Relaxed structures: ZrN

In ZrN, every Zr atom was replaced by Sc, Nb or Hf. Each began in the structure of ZrN, and the atoms and the lattice relaxed within its symmetry.

NbN (Fm-3m), held on the lattice of ZrN, relaxed in PBE (Quantum ESPRESSO):
{"group": "Fm-3m", "cell": {"a": 4.594}, "sites": [["N", "4a", 0, 0, 0], ["Nb", "4b", 0, 0, 0.5]]}
